Hexagonal V4ZnGeC2 from first principles

The starting structure is a calculated one from the Open Quantum Materials Database.

How was it computed?
The geometry is from r2SCAN (our DFT code, 500 eV cutoff) under symmetry constraints. Single-point runs followed with the hybrid HSE06 (our DFT code). Values from PBEsol (our DFT code) and the machine-learned potential PET-OMAD-S follow a separate relaxation.

Computing times, on virtual CPUs of a shared AMD EPYC server
Method | k-points | One run
r2SCAN (our DFT code) | 16×16×3 | 46 s on 1 CPU
r2SCAN (VASP) | 16×16×3 | not given
PBEsol (our DFT code) | 16×16×3 | 38 s on 1 CPU
MVS (VASP) | 16×16×3 | not given
r2SCAN+rVV10 (our DFT code) | 16×16×3 | 30 s on 1 CPU
HSE06 (our DFT code) | 15×15×3 | 33 s on 8 CPUs
PET-OMAD-S | n/a | under 1 s on 1 CPU
One run is the wall time to compute the 8-atom cell from scratch, at fixed geometry with those k-points, plus any analysis of its bands, orbitals and charges, which differs between methods.

The formation energy's elemental references include diamond-cubic C. HSE06 tends to make a metal's bands too wide and its moments too large, so a GGA is often nearer to measurement. The density of states is a broadened average over interpolated bands, and can be 20% or more from the value at the Fermi level itself.

Where are the atoms?
data_V4ZnGeC2
_symmetry_space_group_name_H-M 'P-6m2'
_symmetry_Int_Tables_number 187
_cell_length_a 2.951
_cell_length_b 2.951
_cell_length_c 12.527
_cell_angle_alpha 90
_cell_angle_beta 90
_cell_angle_gamma 120
loop_
_atom_site_label
_atom_site_fract_x
_atom_site_fract_y
_atom_site_fract_z
C1 0.3333 0.6667 0.2539
V1 0.6667 0.3333 0.3421
V2 0 0 0.1709
Zn1 0.6667 0.3333 0
Ge1 0 0 0.5

What does the calculation predict?
Property | r2SCAN | HSE06 | PBEsol | PET-OMAD-S
Formation energy (eV/atom) | −0.503 | n/a | −0.502 | −0.502
Volume per atom (Å³) | 11.81 | n/a | 11.60 | 11.54
Bulk modulus (GPa) | n/a | n/a | 186 | 166
Density of states at E_F (states/eV per atom) | 0.57 | 0.42 | 0.57 | n/a
Shear modulus (GPa) | n/a | n/a | 117 | 96
Debye temperature from elasticity (K) | n/a | n/a | 616 | 558
Highest phonon at Γ (cm⁻¹) | n/a | n/a | 726 | 718

It has no band gap in r2SCAN, and the states at the Fermi level are mainly V d. It has none in HSE06 either.

What is known of its stability?
At 0 K, PBEsol finds no imaginary vibration at the zone centre.